Relaxed structures: TiV5Sn2

One point defect at a time was put into TiV5Sn2: Ti vacancy; V vacancy (next to 2 Ti); Sn vacancy. The perfect cell has 32 atoms. Its lattice was held, and the atoms relaxed.

A neutral Ti vacancy in TiV5Sn2 (P-4m2), 32-atom cell, relaxed in r2SCAN:
{"group": "I-4m2", "cell": {"a": 10.038, "c": 9.815}, "sites": [["Sn", "8i", 0, 0.2399, 0.1176], ["Sn", "8i", 0, 0.2498, 0.6204], ["Ti", "2b", 0, 0, 0.5], ["Ti", "4f", 0, 0.5, 0.0094], ["V", "2c", 0, 0.5, 0.25], ["V", "2d", 0, 0.5, 0.75], ["V", "4e", 0, 0, 0.2539], ["V", "16j", 0.1299, 0.2562, 0.8664], ["V", "16j", 0.1303, 0.251, 0.3682]]}

A neutral Ti vacancy in TiV5Sn2 (P-4m2), 32-atom cell, relaxed in PBEsol:
{"group": "I-4m2", "cell": {"a": 9.994, "c": 9.685}, "sites": [["Sn", "8i", 0, 0.2385, 0.1187], ["Sn", "8i", 0, 0.2504, 0.6205], ["Ti", "2b", 0, 0, 0.5], ["Ti", "4f", 0, 0.5, 0.0108], ["V", "2c", 0, 0.5, 0.25], ["V", "2d", 0, 0.5, 0.75], ["V", "4e", 0, 0, 0.2569], ["V", "16j", 0.1303, 0.2561, 0.8675], ["V", "16j", 0.1328, 0.2514, 0.369]]}

A neutral V vacancy (next to 2 Ti) in TiV5Sn2 (P-4m2), 32-atom cell, relaxed in r2SCAN:
{"group": "I-4m2", "cell": {"a": 10.038, "c": 9.815}, "sites": [["Sn", "8i", 0, 0.2451, 0.3771], ["Sn", "8i", 0, 0.2505, 0.885], ["Ti", "2c", 0, 0.5, 0.25], ["Ti", "2d", 0, 0.5, 0.75], ["Ti", "4e", 0, 0, 0.2349], ["V", "2b", 0, 0, 0.5], ["V", "4f", 0, 0.5, 0.004], ["V", "16j", 0.1255, 0.2482, 0.6285], ["V", "16j", 0.1354, 0.2564, 0.1317]]}

A neutral V vacancy (next to 2 Ti) in TiV5Sn2 (P-4m2), 32-atom cell, relaxed in PBEsol:
{"group": "I-4m2", "cell": {"a": 9.994, "c": 9.685}, "sites": [["Sn", "8i", 0, 0.2455, 0.3777], ["Sn", "8i", 0, 0.2494, 0.8848], ["Ti", "2c", 0, 0.5, 0.25], ["Ti", "2d", 0, 0.5, 0.75], ["Ti", "4e", 0, 0, 0.2371], ["V", "2b", 0, 0, 0.5], ["V", "4f", 0, 0.5, 0.002], ["V", "16j", 0.1275, 0.2489, 0.6285], ["V", "16j", 0.1362, 0.2563, 0.1317]]}

A neutral Sn vacancy in TiV5Sn2 (P-4m2), 32-atom cell, relaxed in r2SCAN:
{"group": "Imm2", "cell": {"a": 10.038, "b": 10.038, "c": 9.815}, "sites": [["Sn", "2a", 0, 0, 0.3805], ["Sn", "2a", 0, 0, 0.8805], ["Sn", "2b", 0, 0.5, 0.8993], ["Sn", "8e", 0.2407, 0.2478, 0.6149], ["Ti", "4d", 0, 0.2483, 0.009], ["Ti", "4d", 0, 0.3369, 0.4612], ["V", "4c", 0.1211, 0, 0.6323], ["V", "4c", 0.1257, 0.5, 0.1654], ["V", "4c", 0.1271, 0.5, 0.6509], ["V", "4c", 0.1306, 0, 0.131], ["V", "4d", 0, 0.2506, 0.2465], ["V", "4d", 0, 0.2515, 0.7525], ["V", "8e", 0.2448, 0.1194, 0.8658], ["V", "8e", 0.247, 0.3768, 0.8617]]}

A neutral Sn vacancy in TiV5Sn2 (P-4m2), 32-atom cell, relaxed in PBEsol:
{"group": "Imm2", "cell": {"a": 9.994, "b": 9.994, "c": 9.685}, "sites": [["Sn", "2a", 0, 0, 0.38], ["Sn", "2a", 0, 0, 0.881], ["Sn", "2b", 0, 0.5, 0.8989], ["Sn", "8e", 0.2406, 0.2477, 0.6155], ["Ti", "4d", 0, 0.2486, 0.0088], ["Ti", "4d", 0, 0.3366, 0.4599], ["V", "4c", 0.1221, 0, 0.6322], ["V", "4c", 0.1256, 0.5, 0.1647], ["V", "4c", 0.1261, 0.5, 0.6485], ["V", "4c", 0.1331, 0, 0.1312], ["V", "4d", 0, 0.2501, 0.2458], ["V", "4d", 0, 0.2524, 0.7536], ["V", "8e", 0.2451, 0.1183, 0.8665], ["V", "8e", 0.2474, 0.3779, 0.8626]]}
